Relaxed structures: MgZnO2

In MgZnO2, every Zn atom was replaced by Co or Cu. Each began in the structure of MgZnO2, and the atoms and the lattice relaxed within its symmetry.

MgCoO2 (P3m1), spin-polarized, not the ground state, relaxed in PBEsol (VASP) (doubtful):
{"group": "P3m1", "cell": {"a": 3.222, "c": 10.228}, "sites": [["Co", "1a", 0, 0, 0.2473], ["Co", "1c", "2/3", "1/3", 0.0052], ["Mg", "1a", 0, 0, 0.7482], ["Mg", "1c", "2/3", "1/3", 0.4945], ["O", "1a", 0, 0, 0.4399], ["O", "1a", 0, 0, 0.9428], ["O", "1c", "2/3", "1/3", 0.1942], ["O", "1c", "2/3", "1/3", 0.6886]]}
